PbGeCTe (P3m1)

PbGeCTe was built from PbSnCSe (P3m1; itself made from GaN by substitution) by replacing Sn by Ge, then replacing Se by Te.

Structure relaxed by rev-vdW-DF2 in the program VASP. Also run on that structure: r2SCAN+rVV10 (VASP). Relaxed separately: LDA (GPAW).

Computing times, on virtual CPUs of a shared server
Method | k-points | One run
rev-vdW-DF2 (VASP) | 13×13×4 | not given
LDA (GPAW) | 13×13×4 | 59 s on 2 CPUs
r2SCAN+rVV10 (VASP) | 13×13×4 | not given
One run is the wall time to compute the 4-atom cell from scratch, at fixed geometry with those k-points, plus any analysis of its bands, orbitals and charges, which differs between methods.

The density of states is a broadened average over interpolated bands, and can be 20% or more from the value at the Fermi level itself. The formation energy's elemental references include diamond-cubic C. The Fermi velocity is from interpolated bands, which at times puts it 10 to 20% too low.

data_PbGeCTe
_symmetry_space_group_name_H-M 'P3m1'
_symmetry_Int_Tables_number 156
_cell_length_a 3.307
_cell_length_b 3.307
_cell_length_c 9.16
_cell_angle_alpha 90
_cell_angle_beta 90
_cell_angle_gamma 120
loop_
_atom_site_label
_atom_site_fract_x
_atom_site_fract_y
_atom_site_fract_z
C1 0.3333 0.6667 0.901
Te1 0 0 0.2601
Ge1 0 0 0.9581
Pb1 0.3333 0.6667 0.6308

Method | Formation energy (eV/atom) | Volume per atom (Å³) | Density of states at E_F (states/eV per atom) | Mean Fermi velocity (10⁵ m/s)
rev-vdW-DF2 | 0.345 | 21.69 | 0.24 | 12.1
r2SCAN+rVV10 | n/a | n/a | 0.22 | 13.1
LDA | n/a | 20.54 | 0.23 | 12.5

It has no band gap in rev-vdW-DF2, and the states at the Fermi level are mainly Te p and Pb p.

In rev-vdW-DF2 it is unstable against its elements.